Orthorhombic Sc2Ni2Pb from first principles

Sc2Ni2Pb was derived from Sc2Ni2Si (Immm) by replacing Si by Pb.

Our DFT code relaxed the cell in r2SCAN, with our DFT code's soft PAW datasets, plane waves to 500 eV, Gaussian smearing of 0.1 eV. A copy was also relaxed with the hybrid HSE06 (our DFT code), PBEsol (our DFT code) and the machine-learned potential PET-OMat-S.

Computing times, on virtual CPUs of a shared AMD EPYC server
Method | k-points | One run
r2SCAN (our DFT code) | 13×13×13 | 1.9 min on 1 CPU
r2SCAN (VASP) | 13×13×13 | not given
PBEsol (our DFT code) | 13×13×13 | 76 s on 1 CPU
r2SCAN+rVV10 (our DFT code) | 13×13×13 | 83 s on 1 CPU
HSE06 (our DFT code) | 11×11×11 | 64 s on 12 CPUs
PET-OMat-S | n/a | under 1 s on 1 CPU
One run is the wall time to compute the 5-atom cell from scratch, at fixed geometry with those k-points, plus any analysis of its bands, orbitals and charges, which differs between methods.

The properties listed below are for a state with no moment on Ni. HSE06 tends to make a metal's bands too wide and its moments too large, so a GGA is often nearer to measurement. The density of states is a broadened average over interpolated bands, and can be 20% or more from the value at the Fermi level itself.

Property | Method and value
Formation energy (eV/atom) | r2SCAN gives −0.436, HSE06 gives −0.480, PBEsol gives −0.434, PET-OMat-S gives −0.388
Volume per atom (Å³) | r2SCAN gives 17.62, HSE06 gives 17.56, PBEsol gives 17.24, PET-OMat-S gives 17.92
Bulk modulus (GPa) | PBEsol gives 107, PET-OMat-S gives 94
Density of states at E_F (states/eV per atom) | r2SCAN gives 0.54, HSE06 gives 0.25, PBEsol gives 0.61
Shear modulus (GPa) | PBEsol gives 25, PET-OMat-S gives 21
Debye temperature from elasticity (K) | PBEsol gives 231, PET-OMat-S gives 212

It has no band gap in r2SCAN, and the states at the Fermi level are mainly Sc d and Ni d. It has none in HSE06 either. VdW-DF2 in the program VASP disagrees on the volume per atom, giving 19.28 Å³.

At 0 K, r2SCAN finds no imaginary vibration at the zone centre, though HSE06 finds almost no stiffness against one strain.

The crystal is orthorhombic, Immm (No. 71), with a = 4.235 Å, b = 5.521 Å, c = 7.537 Å. Its sites are Pb 2b (1/2, 0, 0); Sc 4i (0, 0, 0.297); Ni 4g (0, 0.293, 0).